Relaxed structures: CdO

Biaxial strain was applied to CdO in the (001) plane. Positive strain is tensile. The atoms and the rest of the lattice relaxed, so that the only stress is the imposed one.

CdO (F-43m), -1.5% biaxial strain in the (001) plane, relaxed in PBEsol (VASP):
{"group": "I-4m2", "cell": {"a": 3.534, "c": 5.205}, "sites": [["Cd", "2a", 0, 0, 0], ["O", "2c", 0, 0.5, 0.25]]}

CdO (F-43m), -0.75% biaxial strain in the (001) plane, relaxed in PBEsol (VASP):
{"group": "I-4m2", "cell": {"a": 3.561, "c": 5.14}, "sites": [["Cd", "2a", 0, 0, 0], ["O", "2c", 0, 0.5, 0.25]]}

CdO (F-43m), +0.75% biaxial strain in the (001) plane, relaxed in PBEsol (VASP):
{"group": "I-4m2", "cell": {"a": 3.614, "c": 5.004}, "sites": [["Cd", "2a", 0, 0, 0], ["O", "2c", 0, 0.5, 0.25]]}

CdO (F-43m), +1.5% biaxial strain in the (001) plane, relaxed in PBEsol (VASP):
{"group": "I-4m2", "cell": {"a": 3.641, "c": 4.934}, "sites": [["Cd", "2a", 0, 0, 0], ["O", "2c", 0, 0.5, 0.25]]}

CdO (F-43m), +1.5% biaxial strain in the (001) plane, other dimensions held, relaxed in PBEsol (VASP):
{"group": "I-4m2", "cell": {"a": 3.641, "c": 5.073}, "sites": [["Cd", "2a", 0, 0, 0], ["O", "2c", 0, 0.5, 0.25]]}
